Relaxed structures from a DFT study of Si on Sb's site in InSb (F-43m)

They can include metastable forms and reference structures, such as a clean host or a free molecule. Learned potentials proposed many of the starting structures, and made any amorphous part.

A periodic cell (In27Sb26Si, charge -1), relaxed in r2SCAN+rVV10:
54
Lattice="9.7811 0 -9.7811 0 9.7811 -9.7811 9.7811 9.7811 0" pbc="T T T"
In 16.309 16.309 -19.548
In 9.916 9.909 -19.428
In 12.923 12.916 -19.443
Sb 14.647 14.647 -17.969
Sb 17.96 17.966 -17.954
Si 11.413 11.433 -17.93
In 12.91 9.906 -16.434
In 9.897 12.914 -16.422
In 9.774 6.542 -16.291
In 6.538 9.776 -16.294
In 16.278 13.045 -16.299
In 13.047 16.277 -16.303
Sb 11.435 8.184 -14.697
Sb 8.174 11.437 -14.695
Sb 14.643 11.378 -14.705
Sb 11.378 14.648 -14.705
Sb 17.933 14.663 -14.674
Sb 14.667 17.929 -14.676
In 9.777 9.777 -13.057
In 13.049 13.049 -13.072
In 9.779 3.268 -13.013
In 13.032 6.528 -13.043
In 3.268 9.775 -13.022
In 16.305 9.803 -13.041
In 6.522 13.036 -13.041
In 9.8 16.306 -13.042
In 16.303 16.297 -13.042
Sb 11.446 4.87 -11.384
Sb 8.154 8.149 -11.41
Sb 14.677 8.155 -11.414
Sb 4.867 11.438 -11.389
Sb 11.414 11.418 -11.425
Sb 17.965 11.381 -11.38
Sb 8.153 14.678 -11.413
Sb 14.67 14.664 -11.412
Sb 11.389 17.963 -11.385
In 6.55 3.267 -9.786
In 3.272 6.542 -9.791
In 9.782 6.502 -9.784
In 6.505 9.777 -9.788
In 13.044 9.788 -9.78
In 9.787 13.044 -9.778
Sb 11.414 8.147 -8.152
Sb 8.142 11.414 -8.153
Sb 14.684 11.417 -8.151
Sb 11.412 14.691 -8.151
Sb 8.18 4.87 -8.121
Sb 4.865 8.184 -8.13
In 6.521 6.527 -6.536
In 9.784 9.785 -6.52
In 13.038 13.044 -6.522
Sb 4.891 4.897 -4.892
Sb 8.149 8.153 -4.888
Sb 11.412 11.415 -4.879

A periodic cell (In64Sb63Si, charge -1), relaxed in r2SCAN+rVV10:
128
Lattice="-13.0415 0 13.0415 0 13.0415 13.0415 -13.0415 13.0415 0" pbc="T T T"
In -6.513 3.255 3.258
In -9.787 6.529 3.256
In -13.048 9.804 3.268
In -16.279 13.034 3.267
Sb -4.886 4.891 4.89
Sb -8.152 8.156 4.889
Sb -11.388 11.445 4.857
Sb -14.64 14.694 4.858
In -9.785 3.255 6.53
In -13.042 6.52 6.527
In -6.523 6.522 6.518
In -9.793 9.798 6.504
In -19.56 13.036 6.525
In -13.048 13.036 6.497
In -16.287 16.292 6.506
Sb -14.669 11.411 8.148
Sb -8.152 11.413 8.145
Sb -11.412 14.672 8.133
Sb -14.67 17.932 8.146
Sb -8.151 4.892 8.155
Sb -11.405 8.151 8.151
Sb -4.889 8.153 8.15
Sb -17.932 14.676 8.15
In -13.044 3.263 9.811
In -16.3 6.517 9.784
In -9.791 6.507 9.797
In -13.042 9.777 9.781
In -6.521 9.786 9.782
In -22.818 13.034 9.807
In -16.305 13.039 9.778
In -9.786 13.048 9.772
In -19.579 16.291 9.796
In -13.036 16.298 9.773
In -16.299 19.562 9.783
Sb -11.383 4.857 11.445
Sb -14.668 8.145 11.415
Sb -8.148 8.148 11.411
Sb -17.936 11.412 11.414
Sb -11.407 11.411 11.41
Sb -4.885 11.412 11.413
Sb -21.225 14.695 11.444
Sb -14.671 14.673 11.408
Sb -8.149 14.669 11.411
Sb -17.934 17.929 11.409
Sb -11.413 17.934 11.41
Sb -14.67 21.197 11.413
In -16.274 3.262 13.038
In -19.558 6.52 13.041
In -13.044 6.493 13.039
In -22.817 9.804 13.036
In -16.303 9.777 13.04
In -9.784 9.774 13.046
In -19.587 13.036 13.037
In -13.043 13.039 13.039
In -6.512 13.046 13.047
In -16.308 16.297 13.045
In -9.779 16.304 13.04
In -19.575 19.546 13.05
In -13.036 19.571 13.047
In -16.285 22.839 13.054
In -25.947 13.173 13.18
In -22.955 16.166 13.174
Sb -21.224 17.897 14.642
Sb -14.637 24.485 14.65
Sb -14.638 4.856 14.697
Sb -11.41 8.135 14.671
Sb -17.932 8.151 14.677
Sb -21.227 11.445 14.695
Sb -14.672 11.409 14.673
Sb -8.148 11.41 14.671
Si -24.453 14.675 14.672
Sb -17.947 14.671 14.67
Sb -11.411 14.671 14.672
Sb -4.873 14.671 14.673
Sb -14.672 17.933 14.67
Sb -8.149 17.932 14.675
Sb -17.931 21.191 14.665
Sb -11.411 21.21 14.672
In -22.96 13.173 16.165
In -25.954 16.165 16.17
In -16.286 6.506 16.291
In -19.58 9.798 16.289
In -13.036 9.774 16.298
In -16.309 13.046 16.297
In -9.779 13.04 16.304
In -19.59 16.304 16.304
In -13.043 16.303 16.305
In -22.819 19.533 16.303
In -16.306 19.562 16.304
In -19.561 22.816 16.304
Sb -14.671 8.148 17.931
Sb -17.936 11.413 17.929
Sb -11.411 11.409 17.935
Sb -21.227 14.643 17.895
Sb -14.671 14.668 17.934
Sb -8.148 14.671 17.935
Sb -24.48 17.897 17.896
Sb -17.935 17.925 17.929
Sb -11.408 17.932 17.934
Sb -21.196 21.184 17.928
Sb -14.669 21.19 17.931
Sb -17.929 24.451 17.93
In -19.579 13.053 19.545
In -22.819 16.304 19.532
In -26.073 19.547 19.545
In -16.3 9.786 19.56
In -13.035 13.046 19.572
In -16.303 16.301 19.566
In -19.563 19.557 19.561
In -22.821 22.816 19.564
In -16.302 22.818 19.564
Sb -14.67 11.412 21.197
Sb -17.932 14.664 21.192
Sb -11.409 14.671 21.212
Sb -21.196 17.925 21.188
Sb -14.668 17.925 21.198
Sb -24.459 21.191 21.193
Sb -17.932 21.185 21.193
Sb -21.196 24.451 21.197
In -16.285 13.053 22.839
In -19.559 16.301 22.82
In -22.821 19.562 22.818
In -26.072 22.839 22.84
In -19.562 22.818 22.823
Sb -14.636 14.643 24.489
Sb -17.928 17.926 24.456
Sb -21.195 21.191 24.456
Sb -24.477 24.485 24.488

A periodic cell (In27Sb26Si, charge -1), relaxed in HSE06:
54
Lattice="9.7811 0 -9.7811 0 9.7811 -9.7811 9.7811 9.7811 0" pbc="T T T"
In 16.309 16.309 -19.548
In 9.916 9.909 -19.428
In 12.923 12.916 -19.443
Sb 14.647 14.647 -17.969
Sb 17.96 17.966 -17.954
Si 11.413 11.433 -17.93
In 12.91 9.906 -16.434
In 9.897 12.914 -16.422
In 9.774 6.542 -16.291
In 6.538 9.776 -16.294
In 16.278 13.045 -16.299
In 13.047 16.277 -16.303
Sb 11.435 8.184 -14.697
Sb 8.174 11.437 -14.695
Sb 14.643 11.378 -14.705
Sb 11.378 14.648 -14.705
Sb 17.933 14.663 -14.674
Sb 14.667 17.929 -14.676
In 9.777 9.777 -13.057
In 13.049 13.049 -13.072
In 9.779 3.268 -13.013
In 13.032 6.528 -13.043
In 3.268 9.775 -13.022
In 16.305 9.803 -13.041
In 6.522 13.036 -13.041
In 9.8 16.306 -13.042
In 16.303 16.297 -13.042
Sb 11.446 4.87 -11.384
Sb 8.154 8.149 -11.41
Sb 14.677 8.155 -11.414
Sb 4.867 11.438 -11.389
Sb 11.414 11.418 -11.425
Sb 17.965 11.381 -11.38
Sb 8.153 14.678 -11.413
Sb 14.67 14.664 -11.412
Sb 11.389 17.963 -11.385
In 6.55 3.267 -9.786
In 3.272 6.542 -9.791
In 9.782 6.502 -9.784
In 6.505 9.777 -9.788
In 13.044 9.788 -9.78
In 9.787 13.044 -9.778
Sb 11.414 8.147 -8.152
Sb 8.142 11.414 -8.153
Sb 14.684 11.417 -8.151
Sb 11.412 14.691 -8.151
Sb 8.18 4.87 -8.121
Sb 4.865 8.184 -8.13
In 6.521 6.527 -6.536
In 9.784 9.785 -6.52
In 13.038 13.044 -6.522
Sb 4.891 4.897 -4.892
Sb 8.149 8.153 -4.888
Sb 11.412 11.415 -4.879

A periodic cell (In27Sb26Si, net moment 1 μB), relaxed in HSE06:
54
Lattice="9.7811 0 -9.7811 0 9.7811 -9.7811 9.7811 9.7811 0" pbc="T T T"
In 16.307 16.316 -19.549
In 9.915 9.912 -19.429
In 12.924 12.925 -19.444
Sb 14.645 14.643 -17.969
Sb 17.958 17.96 -17.954
Si 11.415 11.423 -17.93
In 12.913 9.908 -16.434
In 9.899 12.923 -16.422
In 9.771 6.547 -16.291
In 6.536 9.783 -16.295
In 16.275 13.051 -16.299
In 13.045 16.283 -16.302
Sb 11.435 8.176 -14.697
Sb 8.174 11.429 -14.695
Sb 14.643 11.371 -14.706
Sb 11.376 14.642 -14.703
Sb 17.933 14.655 -14.674
Sb 14.668 17.922 -14.676
In 9.777 9.782 -13.057
In 13.05 13.053 -13.075
In 9.778 3.273 -13.012
In 6.523 6.52 -13.043
In 13.032 6.533 -13.042
In 3.27 9.782 -13.025
In 16.307 9.81 -13.04
In 9.797 16.315 -13.04
Sb 11.446 4.864 -11.382
Sb 8.154 8.142 -11.41
Sb 14.676 8.151 -11.414
Sb 4.87 11.43 -11.388
Sb 11.414 11.412 -11.427
Sb 17.965 11.375 -11.379
Sb 8.153 14.673 -11.411
Sb 14.671 14.658 -11.413
Sb 11.389 17.959 -11.386
In 6.55 3.273 -9.787
In 3.272 6.548 -9.792
In 9.78 6.506 -9.781
In 6.509 9.782 -9.786
In 13.042 9.794 -9.781
In 9.788 13.047 -9.778
Sb 11.413 8.141 -8.152
Sb 8.143 11.411 -8.151
Sb 14.684 11.412 -8.152
Sb 11.412 14.687 -8.152
Sb 8.179 4.863 -8.118
Sb 4.867 8.176 -8.13
In 3.256 3.267 -6.525
In 6.522 6.534 -6.532
In 9.786 9.792 -6.521
Sb 4.89 4.891 -4.893
Sb 8.15 8.151 -4.888
Sb 11.412 11.411 -4.877
In 6.523 3.265 -3.26

A periodic cell (In27Sb26Si, charge -1), relaxed in DD-RSH-CAM:
54
Lattice="9.7811 0 -9.7811 0 9.7811 -9.7811 9.7811 9.7811 0" pbc="T T T"
In 16.309 16.309 -19.548
In 9.916 9.909 -19.428
In 12.923 12.916 -19.443
Sb 14.647 14.647 -17.969
Sb 17.96 17.966 -17.954
Si 11.413 11.433 -17.93
In 12.91 9.906 -16.434
In 9.897 12.914 -16.422
In 9.774 6.542 -16.291
In 6.538 9.776 -16.294
In 16.278 13.045 -16.299
In 13.047 16.277 -16.303
Sb 11.435 8.184 -14.697
Sb 8.174 11.437 -14.695
Sb 14.643 11.378 -14.705
Sb 11.378 14.648 -14.705
Sb 17.933 14.663 -14.674
Sb 14.667 17.929 -14.676
In 9.777 9.777 -13.057
In 13.049 13.049 -13.072
In 9.779 3.268 -13.013
In 13.032 6.528 -13.043
In 3.268 9.775 -13.022
In 16.305 9.803 -13.041
In 6.522 13.036 -13.041
In 9.8 16.306 -13.042
In 16.303 16.297 -13.042
Sb 11.446 4.87 -11.384
Sb 8.154 8.149 -11.41
Sb 14.677 8.155 -11.414
Sb 4.867 11.438 -11.389
Sb 11.414 11.418 -11.425
Sb 17.965 11.381 -11.38
Sb 8.153 14.678 -11.413
Sb 14.67 14.664 -11.412
Sb 11.389 17.963 -11.385
In 6.55 3.267 -9.786
In 3.272 6.542 -9.791
In 9.782 6.502 -9.784
In 6.505 9.777 -9.788
In 13.044 9.788 -9.78
In 9.787 13.044 -9.778
Sb 11.414 8.147 -8.152
Sb 8.142 11.414 -8.153
Sb 14.684 11.417 -8.151
Sb 11.412 14.691 -8.151
Sb 8.18 4.87 -8.121
Sb 4.865 8.184 -8.13
In 6.521 6.527 -6.536
In 9.784 9.785 -6.52
In 13.038 13.044 -6.522
Sb 4.891 4.897 -4.892
Sb 8.149 8.153 -4.888
Sb 11.412 11.415 -4.879

A periodic cell (In27Sb26Si, net moment 1 μB), relaxed in DD-RSH-CAM:
54
Lattice="9.7811 0 -9.7811 0 9.7811 -9.7811 9.7811 9.7811 0" pbc="T T T"
In 16.307 16.316 -19.549
In 9.915 9.912 -19.429
In 12.924 12.925 -19.444
Sb 14.645 14.643 -17.969
Sb 17.958 17.96 -17.954
Si 11.415 11.423 -17.93
In 12.913 9.908 -16.434
In 9.899 12.923 -16.422
In 9.771 6.547 -16.291
In 6.536 9.783 -16.295
In 16.275 13.051 -16.299
In 13.045 16.283 -16.302
Sb 11.435 8.176 -14.697
Sb 8.174 11.429 -14.695
Sb 14.643 11.371 -14.706
Sb 11.376 14.642 -14.703
Sb 17.933 14.655 -14.674
Sb 14.668 17.922 -14.676
In 9.777 9.782 -13.057
In 13.05 13.053 -13.075
In 9.778 3.273 -13.012
In 6.523 6.52 -13.043
In 13.032 6.533 -13.042
In 3.27 9.782 -13.025
In 16.307 9.81 -13.04
In 9.797 16.315 -13.04
Sb 11.446 4.864 -11.382
Sb 8.154 8.142 -11.41
Sb 14.676 8.151 -11.414
Sb 4.87 11.43 -11.388
Sb 11.414 11.412 -11.427
Sb 17.965 11.375 -11.379
Sb 8.153 14.673 -11.411
Sb 14.671 14.658 -11.413
Sb 11.389 17.959 -11.386
In 6.55 3.273 -9.787
In 3.272 6.548 -9.792
In 9.78 6.506 -9.781
In 6.509 9.782 -9.786
In 13.042 9.794 -9.781
In 9.788 13.047 -9.778
Sb 11.413 8.141 -8.152
Sb 8.143 11.411 -8.151
Sb 14.684 11.412 -8.152
Sb 11.412 14.687 -8.152
Sb 8.179 4.863 -8.118
Sb 4.867 8.176 -8.13
In 3.256 3.267 -6.525
In 6.522 6.534 -6.532
In 9.786 9.792 -6.521
Sb 4.89 4.891 -4.893
Sb 8.15 8.151 -4.888
Sb 11.412 11.411 -4.877
In 6.523 3.265 -3.26
